Relaxed structures: Ti2AlC

In Ti2AlC, one Ti atom in 16 was replaced by Sc, Mo or W. All runs used one cell of 32 atoms, in which the atoms and the lattice relaxed.

Sc substituting for Ti in Ti2AlC (P63/mmc), 1 in 16, relaxed in r2SCAN:
{"group": "P3m1", "cell": {"a": 6.136, "c": 13.789}, "sites": [["Al", "1a", 0, 0, 0.2497], ["Al", "1c", "2/3", "1/3", 0.7491], ["Al", "3d", 0.0015, 0.5007, 0.249], ["Al", "3d", 0.1738, 0.3477, 0.7537], ["C", "1b", "1/3", "2/3", 0.0013], ["C", "1b", "1/3", "2/3", 0.4989], ["C", "3d", 0.333, 0.1665, 0.0006], ["C", "3d", 0.3403, 0.1702, 0.4964], ["Sc", "1a", 0, 0, 0.591], ["Ti", "1a", 0, 0, 0.9173], ["Ti", "1c", "2/3", "1/3", 0.0839], ["Ti", "1c", "2/3", "1/3", 0.4129], ["Ti", "3d", 0.0001, 0.5001, 0.9184], ["Ti", "3d", 0.1661, 0.3321, 0.4158], ["Ti", "3d", 0.1665, 0.333, 0.0837], ["Ti", "3d", 0.5005, 0.0009, 0.5811]]}

Sc substituting for Ti in Ti2AlC (P63/mmc), 1 in 16, relaxed in PBEsol:
{"group": "P3m1", "cell": {"a": 6.1, "c": 13.711}, "sites": [["Al", "1a", 0, 0, 0.2497], ["Al", "1c", "2/3", "1/3", 0.749], ["Al", "3d", 0.0014, 0.5007, 0.2491], ["Al", "3d", 0.173, 0.3461, 0.7537], ["C", "1b", "1/3", "2/3", 0.0013], ["C", "1b", "1/3", "2/3", 0.4989], ["C", "3d", 0.3331, 0.1665, 0.0007], ["C", "3d", 0.3399, 0.1699, 0.4964], ["Sc", "1a", 0, 0, 0.5905], ["Ti", "1a", 0, 0, 0.9176], ["Ti", "1c", "2/3", "1/3", 0.0837], ["Ti", "1c", "2/3", "1/3", 0.4131], ["Ti", "3d", 0.1662, 0.3324, 0.4159], ["Ti", "3d", 0.1666, 0.3331, 0.0835], ["Ti", "3d", 0.5, 0.0001, 0.9185], ["Ti", "3d", 0.5005, 0.0009, 0.5809]]}

Mo substituting for Ti in Ti2AlC (P63/mmc), 1 in 16, relaxed in r2SCAN:
{"group": "P3m1", "cell": {"a": 6.104, "c": 13.656}, "sites": [["Al", "1a", 0, 0, 0.2498], ["Al", "1c", "2/3", "1/3", 0.7515], ["Al", "3d", 0.0006, 0.5003, 0.25], ["Al", "3d", 0.1652, 0.3304, 0.7484], ["C", "1b", "1/3", "2/3", 0.5002], ["C", "1b", "1/3", "2/3", 0.9993], ["C", "3d", 0.3334, 0.1667, 0.9997], ["C", "3d", 0.3337, 0.1668, 0.5003], ["Mo", "1a", 0, 0, 0.5841], ["Ti", "1a", 0, 0, 0.9159], ["Ti", "1c", "2/3", "1/3", 0.0834], ["Ti", "1c", "2/3", "1/3", 0.4177], ["Ti", "3d", 0.0001, 0.5, 0.5856], ["Ti", "3d", 0.1664, 0.3328, 0.4165], ["Ti", "3d", 0.1667, 0.3335, 0.0835], ["Ti", "3d", 0.5, 0, 0.9153]]}

Mo substituting for Ti in Ti2AlC (P63/mmc), 1 in 16, relaxed in PBEsol:
{"group": "P3m1", "cell": {"a": 6.069, "c": 13.579}, "sites": [["Al", "1a", 0, 0, 0.2498], ["Al", "1c", "2/3", "1/3", 0.7515], ["Al", "3d", 0.0005, 0.5003, 0.2499], ["Al", "3d", 0.1653, 0.3306, 0.7486], ["C", "1b", "1/3", "2/3", 0.5003], ["C", "1b", "1/3", "2/3", 0.9993], ["C", "3d", 0.3334, 0.1667, 0.9996], ["C", "3d", 0.3337, 0.1668, 0.5004], ["Mo", "1a", 0, 0, 0.5838], ["Ti", "1a", 0, 0, 0.916], ["Ti", "1c", "2/3", "1/3", 0.0831], ["Ti", "1c", "2/3", "1/3", 0.418], ["Ti", "3d", 0, 0.5, 0.9155], ["Ti", "3d", 0.0004, 0.5002, 0.5854], ["Ti", "3d", 0.1665, 0.333, 0.4167], ["Ti", "3d", 0.1667, 0.3334, 0.0833]]}

W substituting for Ti in Ti2AlC (P63/mmc), 1 in 16, relaxed in r2SCAN:
{"group": "P3m1", "cell": {"a": 6.103, "c": 13.646}, "sites": [["Al", "1a", 0, 0, 0.2498], ["Al", "1c", "2/3", "1/3", 0.7514], ["Al", "3d", 0, 0.5, 0.25], ["Al", "3d", 0.1648, 0.3295, 0.7484], ["C", "1b", "1/3", "2/3", 0.5001], ["C", "1b", "1/3", "2/3", 0.9991], ["C", "3d", 0.3323, 0.1662, 0.5008], ["C", "3d", 0.3334, 0.1667, 0.9996], ["Ti", "1a", 0, 0, 0.9159], ["Ti", "1c", "2/3", "1/3", 0.0833], ["Ti", "1c", "2/3", "1/3", 0.4183], ["Ti", "3d", 0.0008, 0.5004, 0.5859], ["Ti", "3d", 0.1668, 0.3335, 0.4162], ["Ti", "3d", 0.1668, 0.3335, 0.0835], ["Ti", "3d", 0.5, 0.0001, 0.9151], ["W", "1a", 0, 0, 0.5838]]}

W substituting for Ti in Ti2AlC (P63/mmc), 1 in 16, relaxed in PBEsol:
{"group": "P3m1", "cell": {"a": 6.07, "c": 13.571}, "sites": [["Al", "1a", 0, 0, 0.2497], ["Al", "1c", "2/3", "1/3", 0.7514], ["Al", "3d", 0.0001, 0.5001, 0.2499], ["Al", "3d", 0.165, 0.3301, 0.7487], ["C", "1b", "1/3", "2/3", 0.5002], ["C", "1b", "1/3", "2/3", 0.9991], ["C", "3d", 0.3328, 0.1664, 0.5007], ["C", "3d", 0.3334, 0.1667, 0.9995], ["Ti", "1a", 0, 0, 0.916], ["Ti", "1c", "2/3", "1/3", 0.083], ["Ti", "1c", "2/3", "1/3", 0.4184], ["Ti", "3d", 0.0009, 0.5005, 0.5856], ["Ti", "3d", 0.1667, 0.3335, 0.0832], ["Ti", "3d", 0.1668, 0.3336, 0.4164], ["Ti", "3d", 0.5, 0.0001, 0.9153], ["W", "1a", 0, 0, 0.5838]]}
